Relaxed structures: FeNbO4

One point defect at a time was put into FeNbO4: Nb vacancy; Fe-on-Nb antisite. The perfect cell has 36 atoms. Its lattice was held, and the atoms relaxed.

FeNbO4 (Cmmm), spin-polarized, relaxed in PBE (VASP):
{"group": "Cmmm", "cell": {"a": 6.576, "b": 6.755, "c": 3.061}, "sites": [["Fe", "2a", 0, 0, 0], ["Nb", "2c", 0, 0.5, 0.5], ["O", "4h", 0.1987, 0, 0.5], ["O", "4i", 0, 0.3071, 0]]}

A neutral Nb vacancy in FeNbO4 (Cmmm), 36-atom cell, spin-polarized, relaxed in PBE (VASP):
35
Lattice="6.5762 0 0 0 -6.755 0 3.2881 3.3775 -9.1837" pbc="T T T"
O 3.288 -1.308 -9.179
O 3.288 1.308 -9.179
Fe 6.576 0 -9.122
Nb 6.576 -3.377 -7.762
O 4.564 -3.377 -7.586
O 8.589 -3.377 -7.586
O 5.312 0 -7.539
O 7.84 0 -7.539
Nb 3.288 0 -7.338
O 3.288 -1.51 -6.24
O 3.288 1.51 -6.24
Fe 3.288 -3.377 -6.124
O 6.576 -2.089 -6.091
O 6.576 2.089 -6.091
Fe 6.576 0 -6.005
O 2.089 -3.377 -4.592
O 4.487 -3.377 -4.592
Nb 6.576 -3.377 -4.592
O 5.443 0 -4.592
O 7.71 0 -4.592
Fe 6.576 0 -3.178
O 6.576 -4.666 -3.093
Fe 3.288 -3.377 -3.058
O 6.576 -2.089 -3.093
O 3.288 -5.245 -2.944
O 3.288 -1.51 -2.944
Nb 3.288 0 -1.847
O 2.013 -3.377 -1.597
O 4.564 -3.377 -1.597
O 1.264 0 -1.645
O 5.312 0 -1.645
Nb 6.576 -3.377 -1.423
Fe 6.576 0 -0.061
O 3.288 -5.447 -0.004
O 3.288 -1.308 -0.004

A neutral Fe-on-Nb antisite in FeNbO4 (Cmmm), 36-atom cell, spin-polarized, relaxed in PBE (VASP):
36
Lattice="6.5762 0 0 0 -6.755 0 3.2881 3.3775 -9.1837" pbc="T T T"
O 6.576 -2.051 -9.166
O 6.576 2.051 -9.166
O 3.288 -1.265 -9.142
O 3.288 1.265 -9.142
O 4.543 -3.377 -7.791
O 8.61 -3.377 -7.791
Nb 6.576 -3.377 -7.725
Nb 3.288 0 -7.56
O 5.316 0 -7.524
O 7.837 0 -7.524
O 6.576 -2.109 -6.152
O 6.576 2.109 -6.152
Fe 3.288 -3.377 -6.093
O 3.288 -1.366 -6.148
Fe 6.576 0 -6.098
O 3.288 1.366 -6.148
Fe 3.288 0 -4.667
O 5.329 0 -4.681
O 7.824 0 -4.681
O 1.979 -3.377 -4.592
O 4.597 -3.377 -4.592
Nb 6.576 -3.377 -4.608
Fe 6.576 0 -3.159
O 6.576 -4.694 -3.056
Fe 3.288 -3.377 -3.062
O 6.576 -2.061 -3.056
O 3.288 -5.439 -3.014
O 3.288 -1.316 -3.014
Nb 3.288 0 -1.65
O 1.982 -3.377 -1.507
O 4.595 -3.377 -1.507
Nb 6.576 -3.377 -1.487
O 1.261 0 -1.414
O 5.315 0 -1.414
Fe 3.288 -3.377 0
Fe 6.576 0 -0.012
